Orthorhombic WNbRuNi from first principles

WNbRuNi was built from WMoRuNi (Pmmm) by replacing Mo by Nb.

How was it computed?
We optimised the atoms and lattice with plane-wave r2SCAN in our DFT code, keeping the symmetry. For comparison we relaxed it with the hybrid HSE06 (our DFT code).

Computing times, on virtual CPUs of a shared Intel Xeon server
Method | k-points | One run
r2SCAN (our DFT code) | 9×9×9 | 44 s on 1 CPU
SCAN (VASP) | 9×9×9 | not given
HISS (our DFT code) | 7×7×7 | 65 s on 2 CPUs
HSE06 (our DFT code) | 7×7×7 | 70 s on 2 CPUs
One run is the wall time to compute the 4-atom cell from scratch, at fixed geometry with those k-points, plus any analysis of its bands, orbitals and charges, which differs between methods.

The properties listed below are for a state with no moment on Ni. The plasma energy is the unscreened one, from the bands' slopes on the Fermi surface, which was sampled on a fine grid of its own, and not on the k-mesh. It is not the plasmon's energy, which is shifted by transitions between bands. Among metals that have been measured, Drude fits to optical data mostly come within 10% of such values for simple and noble metals. They are up to about 40% lower for transition metals and their compounds, and lower still for strongly correlated ones. The mean over directions is a root mean square. Spin-orbit coupling can matter with W: in tests on metals with 5d elements, it lowered the plasma energy by 5% typically and 17% at most. The resistivity is only the part that phonons cause in a perfect, ordered crystal, by the Boltzmann equation with harmonic phonons and no thermal expansion. In tests, half of 74 compounds measured 1.1 to 2 times r2SCAN's value, or 1.2 to 2.1 times PBEsol's, in part from their defects. A quarter measured more, carbides often several times as much, and a few about a third less than was computed. Spin-orbit coupling is left out, and can matter with W: in tests with Ta, W, Re, Ir and Pt, leaving it out put the resistivity 4 to 36% low. The mean over directions is the inverse of the mean conductivity, and is near a polycrystal's value. HSE06 tends to make a metal's bands too wide and its moments too large, so a GGA is often nearer to measurement.

Where are the atoms?
data_WNbRuNi
_symmetry_space_group_name_H-M 'Pmmm'
_symmetry_Int_Tables_number 47
_cell_length_a 3.795
_cell_length_b 3.857
_cell_length_c 3.92
_cell_angle_alpha 90
_cell_angle_beta 90
_cell_angle_gamma 90
loop_
_atom_site_label
_atom_site_fract_x
_atom_site_fract_y
_atom_site_fract_z
Ni1 0.5 0 0.5
Nb1 0 0.5 0.5
Ru1 0.5 0.5 0
W1 0 0 0

What does the calculation predict?
Property | r2SCAN | HSE06
Formation energy (eV/atom) | −0.063 | −0.048
Volume per atom (Å³) | 14.35 | 14.19
Resistivity from phonons at 300 K (mean over directions), in μΩ cm | 13.9 | n/a
Drude plasma energy (mean over directions), in eV | 6.66 | n/a

It has no band gap in r2SCAN. It has none in HISS or HSE06 either.

What is known of its stability?
At 0 K, r2SCAN finds no imaginary vibration in a supercell of 256 atoms.